Relaxed structures: In

Hydrostatic pressure was applied to In. The atoms and the lattice relaxed at each pressure.

In (I4/mmm), at 1 GPa, relaxed in PBEsol (VASP) (doubtful: the k-mesh, or the interpolation on it, may be too coarse):
{"group": "I4/mmm", "cell": {"a": 3.356, "c": 4.452}, "sites": [["In", "2a", 0, 0, 0]]}

In (I4/mmm), at 1 GPa, relaxed in LDA (Quantum ESPRESSO) (doubtful: the k-mesh, or the interpolation on it, may be too coarse):
{"group": "I4/mmm", "cell": {"a": 3.312, "c": 4.39}, "sites": [["In", "2a", 0, 0, 0]]}

In (I4/mmm), at 1 GPa, relaxed in r2SCAN+rVV10 (VASP) (doubtful: the k-mesh, or the interpolation on it, may be too coarse):
{"group": "I4/mmm", "cell": {"a": 3.365, "c": 4.473}, "sites": [["In", "2a", 0, 0, 0]]}

In (I4/mmm), at 2 GPa, relaxed in PBEsol (VASP) (doubtful: the k-mesh, or the interpolation on it, may be too coarse):
{"group": "I4/mmm", "cell": {"a": 3.172, "c": 4.884}, "sites": [["In", "2a", 0, 0, 0]]}

In (I4/mmm), at 2 GPa, relaxed in LDA (Quantum ESPRESSO) (doubtful: the k-mesh, or the interpolation on it, may be too coarse):
{"group": "I4/mmm", "cell": {"a": 3.129, "c": 4.832}, "sites": [["In", "2a", 0, 0, 0]]}

In (I4/mmm), at 2 GPa, relaxed in r2SCAN+rVV10 (VASP) (doubtful: the k-mesh, or the interpolation on it, may be too coarse):
{"group": "I4/mmm", "cell": {"a": 3.182, "c": 4.904}, "sites": [["In", "2a", 0, 0, 0]]}

In (I4/mmm), at 4 GPa, relaxed in PBEsol (VASP) (doubtful: the k-mesh, or the interpolation on it, may be too coarse):
{"group": "I4/mmm", "cell": {"a": 3.354, "c": 4.221}, "sites": [["In", "2a", 0, 0, 0]]}

In (I4/mmm), at 4 GPa, relaxed in LDA (Quantum ESPRESSO) (doubtful: the k-mesh, or the interpolation on it, may be too coarse):
{"group": "I4/mmm", "cell": {"a": 3.317, "c": 4.17}, "sites": [["In", "2a", 0, 0, 0]]}

In (I4/mmm), at 4 GPa, relaxed in r2SCAN+rVV10 (VASP) (doubtful: the k-mesh, or the interpolation on it, may be too coarse):
{"group": "I4/mmm", "cell": {"a": 3.337, "c": 4.302}, "sites": [["In", "2a", 0, 0, 0]]}
